Y9Sc2InN12 (C2/m)

Y9Sc2InN12 was built from Y3ScN4 (R-3m) by replacing 33.3% of the Sc by In in an ordered pattern.

VASP relaxed the cell in PBE, with PBE PAW potentials (N, Sc_sv, Y_sv, In_d), a 520 eV cutoff, Gaussian smearing of 0.02 eV. That geometry also served for the hybrid HSE06 (VASP). A copy was also relaxed with the machine-learned potential PET-OMAD-S.

Computing times, on virtual CPUs of a shared server
Method | k-points | One run
PBE (VASP) | 4×4×2 | 3.3 min on 8 CPUs
HSE06 (VASP) | 3×3×1 | 7.8 min on 16 CPUs
PET-OMAD-S | n/a | 1 s on 1 CPU
One run is the wall time to compute the 24-atom cell from scratch, at fixed geometry with those k-points, plus any analysis of its bands, orbitals and charges, which differs between methods.

The HSE06 k-mesh misses a band edge, which was reached by a step of 0.61 eV along the PBE bands.

Property | Method and value
Band gap (eV) | PBE gives 0.50, HSE06 gives 1.47
Formation energy (eV/atom) | PBE gives −1.566, PET-OMAD-S gives −1.723
Volume per atom (Å³) | PBE gives 14.07, PET-OMAD-S gives 13.61
Bulk modulus (GPa) | PET-OMAD-S gives 169
Harmonic-mean hole mass (m_e) | PBE gives 0.43

In PBE the gap is indirect; the valence edge is mainly N p; the conduction edge is mainly Y d.

At 0 K, PET-OMAD-S finds no imaginary vibration at the zone centre. Its PBE energy of mixing from Y3ScN4 and Y3InN4 in the R-3m structure is +5 meV/atom.

The crystal is monoclinic, C2/m (No. 12), with a = 5.924 Å, b = 10.261 Å, c = 11.282 Å, β = 100.1°. Its sites are N 4i (0.386, 0, 0.1180), 8j (0.366, 0.3269, 0.1180), 4i (0.123, 0, 0.3706), 8j (0.124, 0.3334, 0.3724); In 2a (0, 0, 0); Sc 4g (0, 0.3334, 0); Y 4i (0.748, 0, 0.2432), 8j (0.247, 0.1665, 0.2430), 2d (0, 1/2, 1/2), 4h (0, 0.1671, 1/2).